Magnetic moments of Gd4ZrNiBi9 (P2/c)

The starting structure is that of Zr5NiSb9 (P4/n), with the Zr on one of its sites replaced by Gd, and Sb replaced by Bi.

VASP relaxed the atoms and the lattice in PBE+U, with PBE PAW potentials (Ni_pv, Zr_sv, Gd, Bi), a 520 eV cutoff, Gaussian smearing of 0.1 eV, U = 6 eV on Gd f and 3×3×3 k-points along the computed cell's own vectors. The spins are collinear and spin–orbit coupling is left out, so no moment has an orbital part. An atom's moment is the part within a sphere round it, so the atoms' moments needn't add up to the cell's. In a test, a search of spin orders like the one below ended with antiparallel spins for three in four known antiferromagnets, and with parallel ones for seven in eight ferromagnets.

Computing times, on virtual CPUs of a shared Intel Xeon server
Method | k-points | Work | Runs | Total CPU time
PBE+U (VASP) | 3×3×3 | 1 cell of 30 atoms, relaxed | 9 | 44 h
A total includes any relaxation, mostly from another method's geometry, and further runs for band edges, spin states, other properties or references, whose cells and meshes can differ.

The relaxed crystal lies within 0.1 Å of the higher symmetry P4/n. In a test of crystals so near a higher symmetry, about one in twenty had stopped over 1 meV per atom short of its minimum. The PBE+U formation energy is against the pure elements, each relaxed by the same method, and has no fitted corrections. In a test on known compounds, such values lay typically 0.05 eV per atom from measured enthalpies, and over 0.18 in one case of ten. It doesn't show whether the crystal is stable against other compounds.

The crystal is monoclinic (P2/c). Its 30-atom cell in extended XYZ format, in Å:
30
Lattice="9.724 0.0031 0 0.0031 9.7301 0 0 0 9.2171" pbc="T T T"
Ni 4.864 4.867 9.212
Ni 0 0 0.005
Zr 4.862 0.002 2.3
Zr 0.002 4.865 6.917
Gd 2.953 5.784 2.613
Gd 6.774 3.949 2.613
Gd 7.813 0.92 6.604
Gd 1.914 8.813 6.604
Gd 3.95 2.952 6.602
Gd 5.777 6.781 6.602
Gd 8.813 7.819 2.615
Gd 0.914 1.914 2.615
Bi 7.463 5.694 9.214
Bi 2.264 4.039 9.214
Bi 2.6 0.827 0.003
Bi 7.127 8.906 0.003
Bi 4.04 7.466 0.004
Bi 5.687 2.267 0.004
Bi 8.9 2.602 9.213
Bi 0.827 7.131 9.213
Bi 0.002 4.865 3.71
Bi 4.862 0.002 5.507
Bi 2.113 8.767 3.25
Bi 7.614 0.966 3.25
Bi 6.974 3.904 5.968
Bi 2.753 5.83 5.968
Bi 0.967 2.113 5.965
Bi 8.76 7.62 5.965
Bi 5.83 6.98 3.252
Bi 3.897 2.754 3.252

Spin moments in μB, in the same order of atoms:
PBE+U: 0.00 0.00 0.00 0.00 6.94 −6.94 6.94 −6.94 6.94 −6.94 6.94 −6.94 0.00 0.00 0.00 0.00 0.00 0.00 0.00 0.00 0.00 0.00 −0.01 0.01 −0.01 0.01 −0.02 0.02 −0.02 0.02

Property | Method and value
Net spin moment of the 30-atom cell | PBE+U gives 0.00 μB
Formation energy | PBE+U gives −0.414 eV/atom
Volume | PBE+U gives 29.07 Å³ per atom

In PBE+U the state given has antiparallel spins that cancel, and no gap or one of under 0.1 eV. Its spins started with sizes of 7 μB on Gd. The crystal was first relaxed from a start with the spin of Gd opposed to those of the 3d metals, and two other patterns of signs were then tried at that geometry. The lower lay 4 meV per atom of Gd below the first state, so it was relaxed in its turn and is the one given. The first had parallel spins, with a net moment of 58.00 μB for this cell. So small a difference leaves the true order open. The relaxation kept the symmetry of the atoms and their starting spins. Any distortions of under 0.02 Å were then averaged out. The crystal started in the space group P4/n and ended in P2/c. That change may belong to this one state at 0 K, and need not be seen in a sample.